Relaxed structures: CsUAuSe3

In CsUAuSe3, every Se atom was replaced by S or Te. Each began in the structure of CsUAuSe3, and the atoms and the lattice relaxed within its symmetry.

CsUAuSe3 (Cmcm), spin-polarized, relaxed in r2SCAN (VASP):
{"group": "Cmcm", "cell": {"a": 4.216, "b": 16.109, "c": 10.814}, "sites": [["Au", "4c", 0, 0.4561, 0.25], ["Cs", "4c", 0, 0.2532, 0.75], ["Se", "4c", 0, 0.0594, 0.25], ["Se", "8f", 0, 0.3801, 0.0422], ["U", "4a", 0, 0, 0]]}

CsUAuTe3 (Cmcm), spin-polarized, relaxed in r2SCAN (VASP):
{"group": "Cmcm", "cell": {"a": 4.432, "b": 17.248, "c": 11.448}, "sites": [["Au", "4c", 0, 0.465, 0.25], ["Cs", "4c", 0, 0.2494, 0.75], ["Te", "4c", 0, 0.0657, 0.25], ["Te", "8f", 0, 0.3784, 0.0489], ["U", "4a", 0, 0, 0]]}
